Relaxed structures: SnGe2Si3N8

One point defect at a time was put into SnGe2Si3N8: N vacancy (site 8 of 8); Ge vacancy (site 1 of 2); Ge vacancy (site 2 of 2). The perfect cell has 28 atoms. Its lattice was held, and the atoms relaxed.

A neutral N vacancy (site 8 of 8) in SnGe2Si3N8 (Pm), 28-atom cell, spin-polarized, relaxed in PBE:
27
Lattice="0 0 6.1385 4.3129 6.9449 0 -3.6828 6.9449 -3.0693" pbc="T T T"
Ge -1.284 5.826 -1.531
N -1.91 9.305 -1.543
N 1.602 11.493 -1.529
N -1.368 6.838 0
Si 1.772 8.029 0
Ge -1.163 8.684 0
N 3.313 8.771 0
N 0.576 9.298 0
Si 0.725 11.054 0
Sn -0.213 2.807 1.532
Ge -1.284 5.826 1.531
N 1.683 7.098 1.533
N -1.91 9.305 1.543
N 1.602 11.493 1.529
N 0.246 4.78 1.557
Si 1.926 5.327 1.553
N 2.811 4.903 3.069
N -1.387 6.825 3.069
Si 1.792 8.025 3.069
Ge -1.161 8.659 3.069
N 3.32 8.78 3.069
N 0.577 9.278 3.069
Si 0.738 11.032 3.069
Sn -0.213 2.807 4.607
N 0.246 4.78 4.581
Si 1.926 5.327 4.585
N 1.683 7.098 4.606

A neutral Ge vacancy (site 1 of 2) in SnGe2Si3N8 (Pm), 28-atom cell, spin-polarized, relaxed in PBE:
27
Lattice="0 0 6.1385 4.3129 6.9449 0 -3.6828 6.9449 -3.0693" pbc="T T T"
Ge -1.33 5.805 -1.491
N -1.741 9.181 -1.461
N 1.457 11.594 -1.539
N 2.708 4.855 0
N -1.197 6.834 0
Si 1.676 8.048 0
N 3.17 8.935 0
N 0.58 9.4 0
Si 0.637 11.145 0
Sn -0.038 2.684 1.53
Si 1.866 5.362 1.538
Ge -1.33 5.805 1.491
N 1.677 7.12 1.533
N -1.741 9.181 1.461
N 1.457 11.594 1.539
N 0.223 4.725 1.551
N -0.952 1.839 3.069
N 2.72 4.956 3.069
N -1.334 6.759 3.069
Si 1.827 8.052 3.069
Ge -1.078 8.581 3.069
N 0.631 9.314 3.069
Si 0.68 11.085 3.069
Sn -0.038 2.684 4.609
N 0.223 4.725 4.587
Si 1.866 5.362 4.601
N 1.677 7.12 4.606
